Crystal record: Pb2Ge3SeTe4 (Imm2)

This crystal was derived from Sn2Ge3SeTe4 (Imm2; itself made from GeTe by substitution) by replacing Sn by Pb.

Method
Structure relaxed by r2SCAN in our DFT code. Also run on that structure: G0W0@r2SCAN (VASP). Relaxed separately: PBEsol (our DFT code).

Computing times, on virtual CPUs of a shared Intel Xeon server
Method | k-points | One run
r2SCAN (our DFT code) | 7×7×7 | 3.8 min on 4 CPUs
PBEsol (our DFT code) | 7×7×7 | 4.7 min on 1 CPU
r2SCAN+rVV10 (our DFT code) | 7×7×7 | 2.7 min on 2 CPUs
HSE06 (our DFT code) | 7×7×7 | 3.6 min on 16 CPUs
HISS (our DFT code) | 4×4×4 | 2.8 min on 4 CPUs
G0W0@r2SCAN (VASP) | 4×4×4 | not given
evGW0@r2SCAN (VASP) | 2×2×2 | not given
One run is the wall time to compute the 10-atom cell from scratch, at fixed geometry with those k-points, plus any analysis of its bands, orbitals and charges, which differs between methods. Semilocal runs correct the energies, forces and stresses of HISS (our DFT code) for a coarse k-mesh, and a single run's time leaves them out.

The G0W0@r2SCAN gap is rough, as its basis and k-mesh aren't fully converged. Spin-orbit coupling is left out of the properties listed below, though the crystal holds Pb and Te.

Structure
The crystal is orthorhombic (Imm2). Its primitive cell in POSCAR format:
Pb2Ge3SeTe4
1.0
-4.246 0 0
0 6.1408 0
2.123 -3.0704 -11.7189
Ge Se Pb Te
3 1 2 4
Direct
0.9958 0.9958 0.9915
0.7846 0.7846 0.5692
0.5911 0.5911 0.1821
0.2163 0.7163 0.4326
0.3938 0.3938 0.7876
0.1912 0.1912 0.3825
0.8013 0.3013 0.6026
0.5969 0.0969 0.1938
0.4157 0.9157 0.8314
0.0133 0.5133 0.0266

Properties
Property | r2SCAN | G0W0@r2SCAN | PBEsol
Band gap (eV) | 0.64 | 0.73 | 0.19
Formation energy (eV/atom) | −0.196 | n/a | −0.184
Volume per atom (Å³) | 30.56 | n/a | 28.25
Harmonic-mean electron mass (m_e) | 0.180 | n/a | n/a

In r2SCAN the gap is indirect; the valence edge is mainly Te p; the conduction edge is mainly Ge p and Pb p. The self-consistent evGW0@r2SCAN in the program VASP gives a band gap of 0.63 eV.

Stability
The polar vibrations of monochalcogenides of Ge, Sn or Pb are sensitive to the pseudopotential, the basis and, with a narrow gap or none, the k-mesh. Under one functional, two programs can differ on them by tens of cm⁻¹, and even on whether the cell is stable, so a difference between methods needn't come from the functional. At 0 K, r2SCAN finds it unstable, with imaginary vibration at the zone centre (down to 78i cm⁻¹).